Relaxed structures from a DFT study of Cr on Si's site in Si2ON2 (Cmc21)

They can include metastable forms and reference structures, such as a clean host or a free molecule. Learned potentials proposed many of the starting structures, and made any amorphous part.

A periodic cell (CrN64O32Si63, atomic moments summing to 1.8 μB), relaxed in r2SCAN:
160
Lattice="-8.8846 0 9.712 8.8846 0 9.712 -8.8846 11.0019 0" pbc="T T T"
N -6.359 7.554 0.751
Si -2.91 1.933 2.442
Si -1.574 4.677 2.428
Si -6.008 7.426 2.43
Si -7.311 10.173 2.437
O -4.437 7.103 2.684
O -8.891 9.877 2.691
N -1.96 0.698 3.18
N 1.957 0.688 3.179
N -2.509 3.442 3.183
N -6.939 6.189 3.185
N -6.39 8.929 3.193
Si -1.574 0.84 4.851
Si 1.574 0.832 4.852
Si -6.012 3.586 4.851
Si -2.869 3.591 4.859
Si -7.309 6.333 4.859
Si -1.568 6.339 4.854
Si -11.753 9.088 4.857
Si -6.014 9.082 4.862
O 0.001 1.157 5.088
O -4.441 3.918 5.103
O -8.88 6.66 5.106
O -4.442 9.409 5.107
N -6.371 2.072 5.596
N -2.489 2.084 5.612
N 2.495 2.073 5.611
N -6.943 4.821 5.613
N -1.942 4.831 5.611
N -6.381 7.571 5.615
N -2.496 7.577 5.611
N -10.83 10.332 5.609
N -6.942 10.325 5.611
Si -5.994 1.932 7.269
Si -2.853 1.934 7.286
Si 2.857 1.927 7.285
Si -7.314 4.674 7.286
Si -1.567 4.685 7.282
Si 1.572 4.678 7.283
Si -11.749 7.43 7.284
Si -6.014 7.425 7.287
Si -2.869 7.428 7.284
Si -10.455 10.181 7.282
Si -7.314 10.177 7.284
Si -1.58 10.182 7.289
O -4.424 1.621 7.527
O 4.43 1.608 7.524
O -8.886 4.347 7.533
O 0.002 4.357 7.526
O -4.441 7.1 7.531
O -8.885 9.848 7.526
N -6.907 0.665 7.964
N -1.936 0.688 8.042
N 1.936 0.685 8.041
N -6.381 3.434 8.042
N -2.479 3.44 8.041
N 2.485 3.433 8.04
N -10.823 6.19 8.041
N -6.944 6.186 8.04
N -1.937 6.192 8.04
N 1.949 6.183 8.038
N -11.377 8.939 8.04
N -6.386 8.937 8.039
N -2.501 8.936 8.041
Si -1.575 0.837 9.717
Si 1.568 0.833 9.715
Cr -7.375 0.897 9.722
Si 7.206 0.853 9.722
Si -5.971 3.618 9.707
Si -2.847 3.598 9.712
Si 2.85 3.588 9.713
Si 5.974 3.597 9.71
Si -10.461 6.328 9.716
Si -7.316 6.331 9.713
Si -1.561 6.341 9.713
Si 1.576 6.333 9.71
Si -14.893 9.068 9.701
Si -11.751 9.085 9.712
Si -6.019 9.084 9.712
Si -2.875 9.079 9.713
O -4.408 3.986 9.931
O 4.412 3.958 9.947
O -13.324 9.413 9.943
O -0.003 1.159 9.964
O -9.031 1.316 10.018
O -8.888 6.652 9.963
O 0.008 6.683 9.952
O -4.446 9.407 9.958
N -6.266 2.119 10.497
N -2.505 2.081 10.472
N 2.496 2.074 10.469
N 6.258 2.072 10.466
N -10.839 4.816 10.468
N -6.935 4.825 10.469
N -1.913 4.829 10.468
N 1.915 4.819 10.466
N -11.384 7.574 10.467
N -6.386 7.571 10.461
N -2.495 7.575 10.469
N -15.838 10.269 10.477
N -10.83 10.328 10.469
N -6.944 10.324 10.466
N -1.961 10.329 10.47
Si 2.852 1.929 12.147
Si -7.309 4.673 12.142
Si -1.565 4.686 12.145
Si 1.568 4.683 12.142
Si -11.752 7.432 12.142
Si -6.012 7.423 12.133
Si -2.867 7.431 12.142
Si -10.452 10.178 12.141
Si -7.315 10.174 12.14
Si -1.58 10.189 12.143
Si -5.974 1.931 12.17
Si -2.85 1.932 12.152
O -4.411 1.597 12.449
O 4.414 1.598 12.431
O -8.885 4.349 12.379
O 0.001 4.355 12.403
O -4.439 7.1 12.38
O -8.884 9.834 12.381
N -1.916 0.691 12.896
N 1.925 0.685 12.893
N -6.379 3.442 12.906
N -2.493 3.447 12.898
N 2.496 3.445 12.892
N -10.821 6.192 12.893
N -6.941 6.187 12.892
N -1.938 6.195 12.898
N -11.383 8.942 12.898
N -6.378 8.934 12.885
N -2.501 8.943 12.895
Si -1.564 0.836 14.574
Si 1.573 0.827 14.571
Si -6.013 3.586 14.576
Si -2.868 3.589 14.57
Si -7.31 6.331 14.565
Si -1.568 6.338 14.572
Si -11.754 9.088 14.571
Si -6.011 9.076 14.557
O 0.005 1.162 14.832
O -4.441 3.91 14.823
O -8.88 6.663 14.812
O -4.442 9.408 14.811
N -2.496 2.078 15.323
N -6.943 4.823 15.324
N -1.941 4.828 15.327
N -6.374 7.565 15.314
N -2.493 7.579 15.324
N -10.828 10.329 15.326
N -6.959 10.3 15.299
Si -2.885 1.934 16.991
Si -1.574 4.677 17.001
Si -6.008 7.417 16.988
Si -7.312 10.155 16.978
O -4.435 7.097 17.237
O -8.89 9.867 17.245
N -6.389 8.919 17.741
N -1.979 0.684 17.754
N -2.513 3.442 17.753

A periodic cell (CrN64O32Si63, charge -2, atomic moments summing to 3.3 μB), relaxed in r2SCAN:
160
Lattice="-8.8846 0 9.712 8.8846 0 9.712 -8.8846 11.0019 0" pbc="T T T"
N -6.306 7.465 0.742
Si -1.585 4.661 2.439
Si -6.021 7.406 2.43
Si -7.351 10.149 2.401
Si -2.963 1.928 2.458
Si -10.477 10.197 2.456
O -4.448 7.094 2.735
O -8.927 9.888 2.802
N 1.98 0.644 3.177
N -2.033 0.686 3.213
N -2.528 3.437 3.195
N -6.951 6.161 3.187
N -6.427 8.892 3.202
Si 1.575 0.796 4.826
Si -6.019 3.562 4.847
Si -1.585 0.834 4.858
Si -2.877 3.589 4.871
Si -7.318 6.304 4.863
Si -1.574 6.337 4.868
Si -11.768 9.083 4.872
Si -6.038 9.052 4.855
Si -2.885 9.094 4.889
O -0.003 1.127 5.08
O -4.449 3.925 5.097
O -8.889 6.641 5.115
O -4.465 9.384 5.121
N -6.344 2.046 5.564
N 2.49 2.03 5.625
N -2.47 2.094 5.63
N -6.961 4.791 5.611
N -1.954 4.833 5.627
N -6.39 7.539 5.622
N -2.491 7.581 5.634
N -10.857 10.332 5.635
N -6.961 10.292 5.62
Si -6.001 1.887 7.266
Si -2.846 1.942 7.299
Si 2.863 1.886 7.291
Si -7.313 4.633 7.293
Si 1.572 4.645 7.284
Si -1.569 4.686 7.297
Si -11.761 7.422 7.304
Si -6.027 7.398 7.294
Si -2.872 7.435 7.308
Si -10.479 10.177 7.305
Si -7.331 10.152 7.286
Si -1.56 10.188 7.333
O 4.441 1.569 7.54
O -4.408 1.651 7.515
O -8.9 4.332 7.534
O -0.002 4.347 7.529
O -4.447 7.095 7.542
O -8.906 9.835 7.542
N -6.879 0.621 7.84
N -6.373 3.413 8.026
N 2.472 3.39 8.045
N 1.952 6.14 8.04
N -6.963 6.161 8.039
N -6.408 8.91 8.044
N -1.941 0.687 8.063
N 1.928 0.654 8.054
N -2.45 3.434 8.063
N -10.833 6.185 8.063
N -1.94 6.193 8.059
N -11.404 8.934 8.062
N -2.518 8.947 8.065
Cr -7.625 0.845 9.642
Si -1.601 0.838 9.741
Si 1.556 0.806 9.726
Si -5.964 3.553 9.721
Si -2.868 3.612 9.722
Si 2.82 3.566 9.72
Si 5.914 3.594 9.737
Si -10.481 6.322 9.74
Si -7.33 6.29 9.717
Si -1.56 6.341 9.733
Si 1.577 6.301 9.713
Si -14.962 9.044 9.72
Si -11.803 9.085 9.734
Si -6.042 9.053 9.718
Si -2.89 9.08 9.739
Si 7.222 0.892 9.84
O 4.359 4.031 9.94
O -4.405 4.075 9.864
O -0.017 1.145 9.984
O -8.904 6.633 9.976
O 0.011 6.687 9.954
O -13.37 9.395 9.956
O -4.473 9.376 9.969
O -9.211 1.44 10.5
N 2.5 2.042 10.477
N -6.188 2.117 10.495
N -2.527 2.09 10.495
N 6.071 2.05 10.465
N -10.872 4.808 10.486
N -6.946 4.798 10.463
N -1.906 4.824 10.491
N 1.843 4.767 10.463
N -6.406 7.541 10.46
N -11.403 7.574 10.493
N -2.504 7.567 10.486
N -15.981 10.105 10.479
N -10.868 10.329 10.491
N -6.97 10.294 10.472
N -2.003 10.321 10.506
Si -5.987 1.903 12.113
Si -7.314 4.621 12.131
Si 1.538 4.662 12.149
Si -6.026 7.383 12.128
Si -7.333 10.143 12.149
Si -2.885 1.926 12.18
Si 2.82 1.906 12.167
Si -1.584 4.678 12.17
Si -11.769 7.427 12.17
Si -2.88 7.427 12.158
Si -10.473 10.176 12.16
O -0.024 4.339 12.45
O -8.9 4.351 12.393
O -4.45 7.068 12.377
O -8.906 9.8 12.376
O -4.421 1.584 12.529
O 4.37 1.594 12.517
N -1.916 0.693 12.916
N 1.883 0.661 12.891
N -6.405 3.402 12.927
N -2.51 3.442 12.926
N 2.471 3.43 12.888
N -6.948 6.146 12.888
N -10.83 6.184 12.908
N -1.954 6.189 12.921
N -11.4 8.942 12.925
N -6.385 8.897 12.871
N -2.522 8.933 12.914
Si -6.03 9.031 14.55
Si -1.566 0.832 14.601
Si 1.575 0.791 14.592
Si -6.029 3.538 14.577
Si -2.884 3.576 14.601
Si -7.311 6.288 14.56
Si -1.58 6.331 14.593
O 0.005 1.149 14.849
O -8.881 6.638 14.817
O -4.462 9.377 14.819
O -4.458 3.882 14.851
N -6.953 4.784 15.328
N -6.367 7.513 15.307
N -2.491 7.58 15.348
N -7.001 10.232 15.252
N -2.484 2.077 15.361
N -1.967 4.827 15.354
N -10.865 10.343 15.367
Si -2.863 1.914 17.038
Si -1.588 4.667 17.028
Si -6.016 7.39 16.992
Si -7.305 10.141 16.968
O -4.44 7.058 17.235
O -8.891 9.778 17.185
N -6.398 8.876 17.735
N -1.914 0.701 17.821
N -2.541 3.443 17.782

A periodic cell (CrN64O32Si63, charge -4, atomic moments summing to 3.1 μB), relaxed in r2SCAN:
160
Lattice="-8.8846 0 9.712 8.8846 0 9.712 -8.8846 11.0019 0" pbc="T T T"
N -6.308 7.508 0.737
O 0.052 0.435 1.841
Si -10.151 10.337 2.333
Si -2.86 1.884 2.405
Si -1.567 4.657 2.414
Si -6.02 7.483 2.433
Si -7.512 10.283 2.365
O -4.439 7.079 2.679
O -8.87 9.476 3.001
N -2.05 0.653 3.247
N -2.491 3.422 3.171
N -6.929 6.195 3.185
N -6.371 8.96 3.178
N 2.11 0.637 3.28
Si -2.859 3.565 4.841
Si -1.571 6.323 4.842
Si -11.726 9.11 4.776
Si -6.036 9.097 4.816
Si -1.582 0.819 4.852
Si 1.596 0.816 4.857
Si -6.004 3.582 4.863
Si -7.302 6.342 4.854
O 0.003 1.13 5.09
O -4.426 3.923 5.08
O -8.88 6.628 5.113
O -4.449 9.385 5.125
N -6.364 2.082 5.598
N -2.49 2.076 5.628
N -6.92 4.833 5.614
N -1.933 4.813 5.601
N -6.4 7.586 5.62
N -2.503 7.557 5.596
N -10.835 10.323 5.631
N 2.459 2.092 5.652
N -6.926 10.323 5.654
Si -6.086 1.895 7.325
Si -2.906 1.921 7.286
Si 2.842 1.938 7.301
Si -7.29 4.67 7.293
Si -1.578 4.669 7.277
Si 1.572 4.689 7.293
Si -11.749 7.432 7.255
Si -6.024 7.432 7.281
Si -2.879 7.424 7.278
Si -10.462 10.178 7.284
Si -7.31 10.178 7.3
Si -1.591 10.158 7.253
O -4.47 1.604 7.525
O 4.414 1.646 7.52
O -8.88 4.374 7.496
O -0.002 4.354 7.526
O -4.452 7.083 7.512
O -8.886 9.873 7.563
N -7.086 0.722 7.917
N -1.962 0.685 8.046
N -2.493 3.429 8.036
N -6.361 3.456 8.042
N -10.834 6.18 8.024
N -6.947 6.196 8.042
N -1.945 6.179 8.025
N 1.953 6.189 8.038
N -11.356 8.919 8.037
N -2.526 8.922 8.019
N 1.936 0.687 8.066
N 2.475 3.442 8.062
N -6.394 8.934 8.057
Si 7.529 0.858 9.614
Si -1.594 0.832 9.715
Si 1.564 0.829 9.732
Si -6.008 3.534 9.747
Si 6.032 3.527 9.71
Si -2.88 3.603 9.707
Si 2.873 3.581 9.725
Si -10.456 6.314 9.698
Si -7.303 6.323 9.718
Si -1.566 6.346 9.703
Si 1.6 6.335 9.719
Si -14.924 9.094 9.735
Si -11.753 9.064 9.703
Si -6.007 9.082 9.723
Si -2.842 9.121 9.717
Cr -7.914 0.885 9.812
O 4.45 3.898 9.938
O -4.426 4.002 9.912
O 0.015 6.648 9.935
O -8.884 6.655 9.942
O -13.309 9.361 9.911
O -4.442 9.404 9.945
O -0.014 1.15 9.968
N -2.502 7.572 10.44
N -1.921 10.331 10.423
N 6.377 2.032 10.452
N -6.304 2.116 10.53
N -2.507 2.085 10.465
N 2.483 2.074 10.481
N -10.827 4.807 10.451
N -6.923 4.838 10.474
N -1.913 4.823 10.452
N 1.935 4.809 10.47
N -11.366 7.558 10.463
N -6.39 7.576 10.474
N -15.832 10.193 10.502
N -10.827 10.315 10.462
N -6.945 10.321 10.48
Si -5.996 1.903 12.136
Si -2.862 1.944 12.146
Si -7.288 4.653 12.138
Si -1.562 4.706 12.13
Si 1.583 4.696 12.147
Si -11.765 7.412 12.13
Si -5.989 7.418 12.141
Si -2.835 7.507 12.132
Si -10.458 10.174 12.136
Si 2.861 1.931 12.156
Si -7.306 10.174 12.158
O 4.427 1.634 12.383
O -8.876 4.375 12.383
O 0.008 4.366 12.384
O -4.416 7.104 12.368
O -8.884 9.835 12.377
O -4.4 1.651 12.475
N -2.49 9.005 12.836
N -1.914 0.695 12.873
N 1.933 0.687 12.904
N -6.392 3.434 12.935
N 2.493 3.447 12.899
N -2.473 3.459 12.887
N -10.825 6.176 12.882
N -6.923 6.181 12.897
N -1.932 6.211 12.877
N -11.39 8.927 12.878
N -6.373 8.929 12.89
Si -1.569 6.346 14.55
Si -1.571 0.824 14.56
Si 1.584 0.825 14.603
Si -6.027 3.575 14.583
Si -2.877 3.586 14.554
Si -7.298 6.331 14.565
Si -11.773 9.072 14.552
Si -6.001 9.084 14.57
O -0.002 1.161 14.798
O -4.447 3.909 14.824
O -8.88 6.651 14.795
O -4.426 9.394 14.803
N -2.515 2.071 15.291
N -6.938 4.83 15.339
N -1.955 4.83 15.309
N -6.375 7.566 15.316
N -2.486 7.589 15.299
N -10.834 10.306 15.273
N -6.953 10.294 15.297
Si -2.884 1.903 16.974
Si -1.574 4.666 16.982
Si -6.016 7.453 17
Si -7.344 10.207 17.015
O -8.917 9.745 17.122
O -4.436 7.1 17.213
N -2.043 0.63 17.673
N -2.497 3.421 17.731
N -6.387 8.942 17.742

A periodic cell (CrN64O32Si63, charge -3, atomic moments summing to 2.7 μB), relaxed in r2SCAN:
160
Lattice="-8.8846 0 9.712 8.8846 0 9.712 -8.8846 11.0019 0" pbc="T T T"
N -6.32 7.518 0.741
O -0.273 0.744 1.566
Si -10.196 10.398 2.31
Si -2.846 1.918 2.404
Si -5.99 7.428 2.423
Si -7.328 10.161 2.435
O -4.42 7.06 2.683
O -8.825 9.706 2.941
N 2.03 0.649 3.217
N -2.488 3.446 3.176
N -6.927 6.186 3.181
N -6.322 8.925 3.188
N -2.081 0.665 3.265
Si 1.576 0.817 4.842
Si -2.857 3.581 4.846
Si -1.554 6.33 4.844
Si -11.708 9.118 4.774
Si -1.594 0.829 4.863
Si -6.002 3.578 4.856
Si -7.303 6.33 4.853
Si -6.007 9.079 4.853
O -0.004 1.143 5.084
O -4.429 3.93 5.082
O -8.875 6.643 5.101
O -4.433 9.392 5.135
N -6.357 2.076 5.596
N -2.489 2.092 5.632
N 2.478 2.071 5.627
N -6.929 4.823 5.61
N -1.927 4.824 5.603
N -6.384 7.569 5.614
N -2.49 7.562 5.595
N -10.833 10.332 5.638
N -6.936 10.314 5.626
Si -6.061 1.897 7.312
Si -2.892 1.934 7.291
Si 2.868 1.925 7.287
Si -7.298 4.67 7.288
Si -1.565 4.674 7.278
Si 1.582 4.682 7.286
Si -11.752 7.445 7.257
Si -6.015 7.423 7.283
Si -2.868 7.424 7.273
Si -10.469 10.184 7.293
Si -7.317 10.175 7.287
Si -1.58 10.183 7.281
O -4.456 1.617 7.534
O 4.438 1.627 7.52
O -8.883 4.372 7.509
O 0.008 4.35 7.524
O -4.443 7.08 7.51
O -8.892 9.865 7.554
N -7.031 0.7 7.933
N -1.958 0.693 8.049
N 1.938 0.684 8.046
N -6.374 3.448 8.039
N -2.484 3.438 8.04
N 2.494 3.435 8.044
N -10.831 6.198 8.023
N -6.947 6.192 8.037
N -1.933 6.184 8.026
N 1.956 6.186 8.034
N -11.389 8.94 8.046
N -6.395 8.93 8.04
N -2.524 8.926 8.01
Si -1.596 0.839 9.719
Si 1.561 0.829 9.715
Si -11.727 3.537 9.707
Si -5.999 3.562 9.732
Si -2.871 3.606 9.709
Si 2.882 3.575 9.712
Si -10.463 6.335 9.698
Si -7.311 6.332 9.714
Si -1.564 6.342 9.704
Si 1.595 6.328 9.712
Si -14.954 9.093 9.722
Si -11.788 9.087 9.712
Si -6.016 9.082 9.711
Si -2.863 9.093 9.697
Si 7.593 0.817 9.77
Cr -7.81 0.862 9.781
O 4.457 3.885 9.947
O -4.422 3.999 9.912
O -8.889 6.671 9.942
O 0.017 6.652 9.944
O -4.452 9.398 9.936
O -0.016 1.149 9.962
O -13.353 9.403 9.951
N -2.512 7.559 10.436
N -1.934 10.284 10.41
N -6.345 2.139 10.511
N -2.513 2.088 10.47
N 2.479 2.073 10.465
N 6.436 2.058 10.452
N -10.828 4.826 10.452
N -6.928 4.843 10.466
N -1.91 4.822 10.457
N 1.944 4.807 10.463
N -11.386 7.577 10.462
N -6.388 7.576 10.465
N -15.951 10.173 10.494
N -10.85 10.328 10.469
N -6.952 10.32 10.465
Si -6.016 1.925 12.121
Si -2.875 1.944 12.149
Si 2.867 1.933 12.137
Si -10.446 4.673 12.124
Si -7.288 4.665 12.135
Si -1.568 4.702 12.137
Si 1.579 4.682 12.139
Si -11.747 7.422 12.136
Si -5.981 7.427 12.133
Si -2.818 7.515 12.132
Si -10.465 10.186 12.14
Si -7.309 10.177 12.144
O 4.439 1.658 12.341
O -4.427 1.633 12.442
O -8.872 4.379 12.375
O 0.005 4.364 12.386
O -4.404 7.142 12.376
O -8.889 9.853 12.371
N -2.42 9.006 12.841
N -1.93 0.7 12.886
N 1.948 0.687 12.891
N -6.397 3.434 12.928
N 2.493 3.441 12.894
N -2.486 3.456 12.895
N -10.803 6.192 12.882
N -6.906 6.183 12.892
N -1.931 6.212 12.879
N -11.391 8.938 12.887
N -6.381 8.932 12.881
Si -1.564 0.833 14.57
Si 1.593 0.825 14.583
Si -6.018 3.571 14.579
Si -2.868 3.584 14.57
Si -7.286 6.332 14.561
Si -1.569 6.352 14.552
Si -11.749 9.082 14.568
Si -5.991 9.085 14.554
O 0.012 1.161 14.789
O -4.442 3.903 14.824
O -8.865 6.654 14.796
O -4.415 9.399 14.77
N -2.495 2.077 15.315
N -6.931 4.826 15.331
N -1.95 4.839 15.313
N -6.364 7.569 15.311
N -2.48 7.6 15.303
N -10.825 10.32 15.296
N -6.942 10.297 15.288
Si -2.848 1.894 17.008
Si -1.577 4.679 16.987
Si -6.014 7.446 16.993
Si -7.338 10.198 16.992
O -8.904 9.753 17.138
O -4.436 7.104 17.218
N -1.973 0.655 17.732
N -2.494 3.436 17.735
N -6.394 8.938 17.741

A periodic cell (CrN64O32Si63, charge -1, atomic moments summing to 2.6 μB), relaxed in r2SCAN:
160
Lattice="-8.8846 0 9.712 8.8846 0 9.712 -8.8846 11.0019 0" pbc="T T T"
N -6.353 7.517 0.738
Si -1.583 4.666 2.425
Si -6.022 7.415 2.421
Si -7.338 10.161 2.407
Si -2.95 1.933 2.452
O -4.448 7.097 2.696
O -8.917 9.874 2.732
N -2.004 0.692 3.19
N 1.963 0.657 3.176
N -2.526 3.442 3.184
N -6.952 6.172 3.176
N -6.414 8.911 3.186
Si -1.584 0.834 4.848
Si 1.571 0.805 4.835
Si -6.021 3.567 4.838
Si -6.029 9.06 4.849
Si -2.879 3.59 4.86
Si -7.318 6.312 4.852
Si -1.575 6.337 4.853
Si -11.768 9.082 4.86
O -0.004 1.135 5.078
O -4.452 3.919 5.094
O -8.889 6.646 5.103
O -4.456 9.395 5.106
N -6.356 2.047 5.562
N 2.491 2.044 5.609
N -2.477 2.09 5.613
N -6.958 4.798 5.601
N -1.954 4.833 5.612
N -6.387 7.548 5.609
N -2.495 7.579 5.617
N -10.852 10.331 5.616
N -6.955 10.299 5.608
Si -5.989 1.893 7.247
Si -2.841 1.94 7.284
Si 2.859 1.901 7.279
Si -7.318 4.639 7.279
Si -1.573 4.686 7.283
Si 1.568 4.655 7.271
Si -11.756 7.422 7.29
Si -6.024 7.403 7.282
Si -2.872 7.434 7.289
Si -10.471 10.177 7.287
Si -7.326 10.159 7.277
Si -1.565 10.19 7.317
O -4.406 1.645 7.508
O 4.434 1.583 7.529
O -8.898 4.329 7.528
O -0.005 4.35 7.519
O -4.445 7.099 7.53
O -8.899 9.839 7.524
N -6.853 0.619 7.877
N -1.937 0.687 8.045
N 1.931 0.664 8.038
N -6.39 3.402 8.026
N -2.466 3.44 8.049
N 2.473 3.406 8.033
N -10.829 6.182 8.046
N -6.952 6.158 8.029
N -1.945 6.193 8.043
N 1.945 6.154 8.029
N -11.397 8.935 8.042
N -6.406 8.914 8.03
N -2.506 8.941 8.052
Si -1.586 0.831 9.722
Si 1.562 0.813 9.711
Cr -7.499 0.873 9.669
Si -5.986 3.56 9.706
Si -2.862 3.594 9.714
Si 2.826 3.576 9.707
Si 5.93 3.602 9.721
Si -10.473 6.327 9.721
Si -7.325 6.303 9.704
Si -1.57 6.336 9.718
Si 1.567 6.316 9.701
Si -14.928 9.058 9.697
Si -11.78 9.085 9.714
Si -6.04 9.059 9.703
Si -2.893 9.075 9.723
Si 7.193 0.879 9.797
O -4.42 3.987 9.907
O 4.372 4.01 9.934
O 0.001 6.682 9.946
O -13.35 9.403 9.941
O -4.47 9.384 9.949
O -0.009 1.147 9.966
O -8.897 6.635 9.962
O -9.145 1.357 10.327
N -6.276 2.098 10.489
N -2.512 2.077 10.479
N 2.501 2.053 10.462
N 6.129 2.066 10.465
N -10.86 4.814 10.47
N -6.942 4.803 10.452
N -1.925 4.824 10.476
N 1.869 4.792 10.454
N -6.4 7.548 10.453
N -11.393 7.577 10.475
N -2.505 7.567 10.472
N -15.896 10.204 10.466
N -10.853 10.325 10.476
N -6.963 10.301 10.459
N -2.003 10.322 10.486
Si -5.999 1.907 12.13
Si 2.827 1.913 12.147
Si -7.315 4.637 12.123
Si 1.545 4.669 12.136
Si -6.024 7.396 12.123
Si -2.88 7.427 12.145
Si -10.468 10.175 12.147
Si -7.33 10.153 12.134
Si -1.596 10.19 12.15
Si -2.874 1.924 12.16
Si -1.584 4.678 12.153
Si -11.764 7.427 12.15
O -8.896 4.341 12.376
O -0.019 4.344 12.416
O -4.45 7.077 12.374
O -8.901 9.814 12.374
O -4.427 1.591 12.46
O 4.381 1.592 12.483
N -1.927 0.687 12.906
N 1.893 0.67 12.878
N -6.393 3.416 12.907
N -2.507 3.439 12.909
N 2.475 3.433 12.879
N -10.83 6.184 12.892
N -6.951 6.156 12.876
N -1.953 6.189 12.904
N -11.398 8.94 12.907
N -6.387 8.91 12.863
N -2.518 8.934 12.901
Si -7.314 6.304 14.549
Si -6.026 9.042 14.538
Si -1.57 0.832 14.585
Si 1.566 0.801 14.566
Si -6.024 3.556 14.569
Si -2.879 3.577 14.583
Si -1.579 6.331 14.576
Si -11.763 9.091 14.584
O 0 1.156 14.833
O -4.453 3.89 14.832
O -8.884 6.648 14.806
O -4.46 9.39 14.808
N -2.495 2.073 15.343
N -6.954 4.798 15.313
N -1.959 4.825 15.335
N -6.372 7.529 15.3
N -2.496 7.576 15.331
N -6.994 10.252 15.254
N -10.842 10.332 15.35
Si -2.875 1.923 17.017
Si -1.585 4.667 17.009
Si -6.011 7.391 16.979
Si -7.293 10.142 16.953
O -4.438 7.067 17.229
O -8.88 9.851 17.247
N -6.393 8.885 17.725
N -1.942 0.698 17.796
N -2.534 3.444 17.767

A periodic cell (CrN64O32Si63, charge +1, atomic moments summing to 0.9 μB), relaxed in r2SCAN:
160
Lattice="-8.8846 0 9.712 8.8846 0 9.712 -8.8846 11.0019 0" pbc="T T T"
N -6.38 7.571 0.753
Si -2.892 1.929 2.444
Si -1.575 4.671 2.428
Si -6.009 7.421 2.433
Si -7.318 10.17 2.457
O -8.891 9.858 2.633
O -4.439 7.104 2.671
N -1.947 0.687 3.179
N 1.939 0.688 3.18
N -2.505 3.436 3.188
N -6.942 6.188 3.181
N -6.384 8.936 3.185
Si -6.017 3.59 4.849
Si -1.577 0.83 4.855
Si 1.567 0.833 4.867
Si -2.872 3.581 4.862
Si -7.314 6.336 4.855
Si -1.573 6.33 4.854
Si -11.751 9.08 4.859
Si -6.01 9.084 4.865
O -0.004 1.158 5.095
O -4.446 3.903 5.11
O -8.884 6.66 5.104
O -4.44 9.411 5.101
N -6.388 2.072 5.606
N -2.505 2.067 5.613
N 2.496 2.073 5.612
N -6.947 4.823 5.609
N -1.944 4.821 5.61
N -6.383 7.572 5.61
N -2.501 7.569 5.608
N -10.825 10.322 5.609
N -6.944 10.324 5.611
Si -2.855 1.919 7.288
Si 2.86 1.925 7.288
Si -5.983 1.955 7.259
Si -7.324 4.679 7.278
Si -1.571 4.676 7.281
Si 1.567 4.673 7.284
Si -11.746 7.423 7.284
Si -6.013 7.423 7.283
Si -2.873 7.417 7.279
Si -10.45 10.173 7.281
Si -7.311 10.173 7.288
Si -1.596 10.173 7.284
O -4.438 1.589 7.543
O 4.432 1.602 7.526
O -8.887 4.335 7.533
O -0.002 4.349 7.53
O -4.443 7.09 7.528
O -8.881 9.844 7.527
N -6.917 0.66 8.016
N -1.936 0.679 8.041
N 1.938 0.682 8.04
N -6.39 3.43 8.043
N -2.491 3.43 8.036
N 2.491 3.434 8.04
N -10.823 6.182 8.039
N -6.941 6.179 8.038
N -1.942 6.183 8.038
N 1.944 6.184 8.036
N -11.372 8.932 8.039
N -6.383 8.931 8.038
N -2.505 8.927 8.038
Si -1.564 0.827 9.715
Si 1.573 0.83 9.714
Si 7.209 0.833 9.709
Cr -7.321 0.869 9.72
Si -11.778 3.593 9.709
Si -5.972 3.629 9.699
Si -2.839 3.582 9.711
Si 2.859 3.584 9.713
Si -10.457 6.322 9.713
Si -7.316 6.332 9.71
Si -1.566 6.333 9.71
Si 1.567 6.329 9.706
Si -14.848 9.045 9.693
Si -11.724 9.078 9.713
Si -6.019 9.079 9.712
Si -2.881 9.066 9.709
O -8.972 1.249 9.935
O -4.411 3.94 9.943
O -13.303 9.416 9.95
O 0.004 1.161 9.962
O 4.426 3.932 9.954
O -8.885 6.646 9.962
O 0.003 6.678 9.954
O -4.447 9.403 9.96
N -6.304 2.103 10.495
N -2.498 2.068 10.468
N 2.501 2.071 10.468
N 6.322 2.073 10.472
N -10.832 4.813 10.467
N -6.936 4.815 10.468
N -1.918 4.82 10.465
N 1.93 4.824 10.465
N -11.379 7.567 10.465
N -6.386 7.566 10.464
N -2.5 7.567 10.468
N -15.781 10.31 10.469
N -10.812 10.32 10.471
N -6.943 10.32 10.467
N -1.961 10.321 10.462
Si -2.849 1.924 12.145
Si 2.861 1.925 12.142
Si -7.315 4.676 12.145
Si -1.566 4.678 12.143
Si 1.568 4.677 12.139
Si -11.748 7.425 12.14
Si -6.013 7.422 12.136
Si -2.87 7.422 12.142
Si -10.447 10.173 12.145
Si -7.311 10.172 12.139
Si -1.591 10.179 12.138
Si -5.986 1.933 12.197
O -4.424 1.584 12.402
O 4.428 1.595 12.412
O -8.885 4.339 12.378
O 0.001 4.347 12.397
O -4.442 7.095 12.385
O -8.879 9.839 12.394
N -1.925 0.685 12.898
N 1.935 0.683 12.897
N -6.38 3.443 12.907
N -2.499 3.439 12.892
N 2.496 3.438 12.893
N -10.825 6.183 12.893
N -6.944 6.184 12.893
N -1.94 6.186 12.896
N -11.381 8.935 12.894
N -6.378 8.933 12.89
N -2.5 8.934 12.895
Si -1.571 0.83 14.574
Si 1.566 0.826 14.564
Si -6.012 3.588 14.584
Si -2.868 3.585 14.566
Si -7.318 6.332 14.565
Si -1.57 6.331 14.569
Si -11.754 9.079 14.566
Si -6.003 9.073 14.558
O 0.001 1.153 14.837
O -4.44 3.908 14.821
O -8.887 6.66 14.814
O -4.439 9.409 14.817
N -2.502 2.072 15.32
N -6.943 4.826 15.325
N -1.94 4.821 15.323
N -6.384 7.569 15.319
N -2.498 7.57 15.323
N -10.826 10.318 15.324
N -6.945 10.31 15.317
Si -2.888 1.935 16.986
Si -1.575 4.671 16.996
Si -6.004 7.406 16.985
Si -7.329 10.12 16.97
O -4.436 7.1 17.245
O -8.896 9.874 17.26
N -1.977 0.681 17.747
N -6.38 8.925 17.746
N -2.509 3.435 17.751
